Crystal record: V2ReCuAs2 (Imma)

This crystal was derived from VMnAs (P4/nmm) by replacing Mn by Cu, then replacing 50% of the Cu by Re in an ordered pattern.

How was it computed?
Structure relaxed by r2SCAN in our DFT code. Relaxed separately: the hybrid HSE06 (our DFT code), PBEsol (our DFT code) and the machine-learned potential PET-MAD-S 1.6.

Computing times, on virtual CPUs of a shared AMD EPYC server
Method | k-points | One run
r2SCAN (our DFT code) | 6×6×6 | 2 min on 1 CPU
PBEsol (our DFT code) | 6×6×6 | 71 s on 1 CPU
LAK (VASP) | 6×6×6 | not given
HSE06 (our DFT code) | 6×6×6 | 2.1 min on 8 CPUs
HSEsol (our DFT code) | 6×6×6 | 2.7 min on 8 CPUs
PET-MAD-S 1.6 | n/a | under 1 s on 1 CPU
PBEsol+DMFT (w2dynamics) | 8×8×8 | not given
One run is the wall time to compute the 12-atom cell from scratch, at fixed geometry with those k-points, plus any analysis of its bands, orbitals and charges, which differs between methods. DMFT's k-points and times are for primitive cells, which can have fewer atoms, and one run covers its bands and all the iterations of its loop.

HSE06 tends to make a metal's bands too wide and its moments too large, so a GGA is often nearer to measurement. The density of states is a broadened average over interpolated bands, and can be 20% or more from the value at the Fermi level itself.

Where are the atoms?
The crystal is orthorhombic (Imma). Its primitive cell in POSCAR format:
V2ReCuAs2
1.0
-3.7645 3.7645 0
-3.7444 -3.7444 0
3.7545 -0.01 6.1812
V Re Cu As
4 2 2 4
Direct
0.0057 0 0
0.4943 0.5 0
0.0057 0.5 0
0.4943 0 0
0.8939 0.8939 0.2877
0.6061 0.1061 0.7123
0.4071 0.4071 0.3141
0.0929 0.5929 0.6859
0.1043 0.1043 0.7086
0.6057 0.6057 0.7115
0.3957 0.8957 0.2914
0.8943 0.3943 0.2885

What does the calculation predict?
Property | Method and value
Formation energy (eV/atom) | r2SCAN gives −0.198, HSE06 gives −0.268, PBEsol gives −0.161, PET-MAD-S 1.6 gives −0.182
Volume per atom (Å³) | r2SCAN gives 14.52, HSE06 gives 14.26, PBEsol gives 14.20, PET-MAD-S 1.6 gives 14.39
Density of states within 0.4 eV of E_F (states/eV per atom) | r2SCAN gives 0.49, HSE06 gives 0.36, PBEsol gives 0.54

It has no band gap in r2SCAN, and the states at the Fermi level are mainly V d and Re d. It has none in HSE06 or HSEsol either. Dynamical mean-field theory (PBEsol+DMFT in w2dynamics; U = 4.9 eV and J = 0.64 eV on V d; a static U of 2 eV on As p) describes the paramagnet at 600 K. Such results depend on U and J, and some true Mott insulators stay metals. The paramagnet is a Fermi liquid. It has a mass enhancement of 1.2 and no large unscreened d moment.

What is known of its stability?
At 0 K, r2SCAN finds no imaginary vibration at the zone centre, though PBEsol finds almost no stiffness against one strain.